Relaxed structures: CdZnP2S6

One point defect at a time was put into CdZnP2S6: P vacancy; P-on-S antisite (site 2 of 3); S interstitial. The perfect cell has 30 atoms. Its lattice was held, and the atoms relaxed.

CdZnP2S6 (C2), relaxed in PBE+D3(BJ) (VASP):
{"group": "C2", "cell": {"a": 6.057, "b": 10.494, "c": 6.723, "beta": 107.18}, "sites": [["Cd", "2a", 0, 0.6676, 0], ["P", "4c", 0.0565, 0.0002, 0.1733], ["S", "4c", 0.2283, 0.1673, 0.2595], ["S", "4c", 0.2377, 0.3442, 0.7422], ["S", "4c", 0.2408, 0.9886, 0.7449], ["Zn", "2a", 0, 0.332, 0]]}

A neutral P vacancy in CdZnP2S6 (C2), 30-atom cell, spin-polarized, relaxed in PBE+D3(BJ) (VASP):
29
Lattice="1.0346 -5.247 6.4242 1.0346 5.247 6.4242 -8.0516 0 6.4126" pbc="T T T"
P 0.039 0.005 1.124
S -1.913 -0.081 1.717
S -3.022 -1.622 4.827
S 0.042 -0.153 4.781
S -2.768 1.749 4.769
P -1.91 0.005 5.334
Zn -4.96 -1.707 6.549
Cd -1.888 -3.383 6.583
Zn -1.766 3.366 6.696
P -1.929 0.001 7.564
S -6.978 -1.66 8.066
S -3.916 -0.021 8.06
S -0.83 -1.583 8.16
S -0.97 1.688 8.183
S -5.114 -1.915 11.038
S -5.178 4.991 11.108
S 1.042 1.669 11.183
S -4.671 1.937 11.227
S 0.812 -1.645 11.272
S -3.618 0.225 11.589
Cd -3.987 -3.536 12.623
Zn -6.79 -1.823 12.637
Cd -6.904 1.747 12.689
P -3.852 0.047 13.724
S -2.835 -1.629 14.265
S -5.798 -0.118 14.278
S -6.086 -3.5 14.463
S -3.035 1.736 14.511
P -6.055 -0.037 18.156

A neutral P-on-S antisite (site 2 of 3) in CdZnP2S6 (C2), 30-atom cell, spin-polarized, relaxed in PBE+D3(BJ) (VASP):
30
Lattice="1.0346 -5.247 6.4242 1.0346 5.247 6.4242 -8.0516 0 6.4126" pbc="T T T"
P -0.02 -0.004 1.098
S 0.155 -3.491 4.746
S -3.043 -1.63 4.731
S -2.848 1.745 4.736
S -0.007 -0.113 4.775
P -1.969 0 5.308
Zn 1.031 -1.764 6.42
Zn -4.963 -1.651 6.424
Cd -4.992 1.7 6.419
Zn -1.993 3.473 6.42
P -2.032 -0.002 7.537
S -6.996 -1.636 8.063
S -0.925 -1.646 8.054
S -1.123 1.754 8.066
S -0.942 5.134 8.057
P -4.059 -0.12 8.159
S -5.042 -1.654 11.221
S 0.976 -1.639 11.18
S -2.017 -0.129 11.211
S -4.826 1.772 11.208
S -5.083 5.125 11.151
P -3.974 0.004 11.749
Cd -7.007 1.765 12.823
Cd -0.969 1.76 12.826
P -3.988 0.004 13.972
S -6.155 -3.503 14.492
S -2.913 -1.645 14.506
S -5.955 -0.111 14.48
S -3.096 1.749 14.529
P -5.996 0 18.13

A neutral S interstitial in CdZnP2S6 (C2), 30-atom cell, relaxed in PBE+D3(BJ) (VASP):
31
Lattice="1.0346 -5.247 6.4242 1.0346 5.247 6.4242 -8.0516 0 6.4126" pbc="T T T"
P 0.076 0.045 1.086
S -1.871 0.059 1.625
S 0.262 -3.472 4.709
S -3.101 -1.61 4.749
S -2.82 1.675 4.881
S 0.004 -0.147 4.967
P -1.959 -0.078 5.454
Cd -5.017 1.72 6.394
Zn -2.085 3.412 6.422
Zn 0.997 -1.783 6.612
P -2.052 -0.397 7.662
S -1.127 -2.167 8.004
S -6.845 -1.549 8.076
S -3.986 -0.175 8.135
S -7.062 1.771 8.079
S -0.85 2.65 8.265
S -0.657 0.631 8.696
S 1.009 -1.594 11.14
S -4.818 1.703 11.14
S -5.145 -1.687 11.218
S -2.1 -0.331 11.215
S -5.007 5.093 11.162
P -4.058 -0.079 11.761
Cd -0.995 1.603 12.479
Cd -6.967 1.916 12.823
Zn -3.978 3.438 12.836
P -4.022 -0.026 13.97
S -2.96 -1.659 14.531
S -6.004 -0.035 14.467
S -3.091 1.7 14.451
P -5.93 0.008 18.111
